Relaxed structures: BAlAsSb

A uniaxial stress strained BAlAsSb along [010]. Positive strain is tensile. Indices refer to the conventional cell of the ordered crystal (Pmm2). On the tetragonal axes of the simpler crystal in which As and Sb aren't told apart, [010] is of the type <100>. The atoms and the rest of the lattice relaxed, so that the only stress is the imposed one.

BAlAsSb (Pmm2), +0.5% uniaxial strain along [010], relaxed in PBEsol (GPAW):
{"group": "Pmm2", "cell": {"a": 3.775, "b": 3.856, "c": 5.65}, "sites": [["Al", "1d", 0.5, 0.5, 0.4784], ["As", "1c", 0.5, 0, 0.2152], ["B", "1a", 0, 0, 0.0146], ["Sb", "1b", 0, 0.5, 0.7918]]}

BAlAsSb (Pmm2), +1% uniaxial strain along [010], relaxed in PBEsol (GPAW):
{"group": "Pmm2", "cell": {"a": 3.774, "b": 3.875, "c": 5.639}, "sites": [["Al", "1d", 0.5, 0.5, 0.478], ["As", "1c", 0.5, 0, 0.2155], ["B", "1a", 0, 0, 0.0145], ["Sb", "1b", 0, 0.5, 0.7921]]}

BAlAsSb (Pmm2), +1.5% uniaxial strain along [010], relaxed in PBEsol (GPAW):
{"group": "Pmm2", "cell": {"a": 3.773, "b": 3.894, "c": 5.629}, "sites": [["Al", "1d", 0.5, 0.5, 0.4775], ["As", "1c", 0.5, 0, 0.2158], ["B", "1a", 0, 0, 0.0143], ["Sb", "1b", 0, 0.5, 0.7924]]}

BAlAsSb (Pmm2), +1.5% uniaxial strain along [010], other dimensions held, relaxed in PBEsol (GPAW):
{"group": "Pmm2", "cell": {"a": 3.776, "b": 3.894, "c": 5.66}, "sites": [["Al", "1d", 0.5, 0.5, 0.4777], ["As", "1c", 0.5, 0, 0.2158], ["B", "1a", 0, 0, 0.0143], ["Sb", "1b", 0, 0.5, 0.7922]]}
